Tetragonal PbZnSe2 from first principles

PbZnSe2 was derived from PbCdSe2 (Pmm2; itself made from PbS by substitution) by replacing Cd by Zn.

We optimised the atoms and lattice with plane-wave r2SCAN in VASP, keeping the symmetry. For comparison we relaxed it with PBEsol (Quantum ESPRESSO) and the machine-learned potential PET-OMat-S.

Computing times, on virtual CPUs of a shared AMD EPYC server
Method | k-points | One run
r2SCAN (VASP) | 8×6×8 | not given
r2SCAN (GPAW) | 8×6×8 | 2.3 min on 4 CPUs
PBEsol (Quantum ESPRESSO) | 8×6×8 | not given
MS-B86bl (VASP) | 8×6×8 | not given
HSE06 (VASP) | 8×6×8 | not given
M06-SX (VASP) | 5×3×5 | not given
PET-OMat-S | n/a | under 1 s on 1 CPU
One run is the wall time to compute the 4-atom cell from scratch, at fixed geometry with those k-points, plus any analysis of its bands, orbitals and charges, which differs between methods. HSE06 (VASP) takes its exact exchange from every second k-point along each axis.

A machine-learned potential finds that this structure, once disturbed, distorts and gains at least 182 meV per atom. The Fermi velocity is from interpolated bands, which at times puts it 10 to 20% too low. The density of states is a broadened average over interpolated bands, and can be 20% or more from the value at the Fermi level itself.

Formation energy (eV/atom): r2SCAN gives −0.423, PBEsol gives −0.316, PET-OMat-S gives −0.333
Volume per atom (Å³): r2SCAN gives 24.54, PBEsol gives 23.71, PET-OMat-S gives 25.39
Bulk modulus (GPa): PET-OMat-S gives 50
Density of states at E_F (states/eV per atom): r2SCAN gives 0.19, PBEsol gives 0.22
Highest phonon at Γ (cm⁻¹): PET-OMat-S gives 135
Mean Fermi velocity (10⁵ m/s): r2SCAN gives 7.3, PBEsol gives 7.2

It has no band gap in r2SCAN, and the states at the Fermi level are mainly Se p and Pb s. It has none in HSE06 either.

At 0 K, local-orbital PBEsol in the program SIESTA finds it unstable, with imaginary vibration at the zone centre (down to 94i cm⁻¹).

data_PbZnSe2
_symmetry_space_group_name_H-M 'P4/mmm'
_symmetry_Int_Tables_number 123
_cell_length_a 4.119
_cell_length_b 4.119
_cell_length_c 5.785
_cell_angle_alpha 90
_cell_angle_beta 90
_cell_angle_gamma 90
loop_
_atom_site_label
_atom_site_fract_x
_atom_site_fract_y
_atom_site_fract_z
Se1 0.5 0.5 0
Se2 0 0 0.5
Zn1 0 0 0
Pb1 0.5 0.5 0.5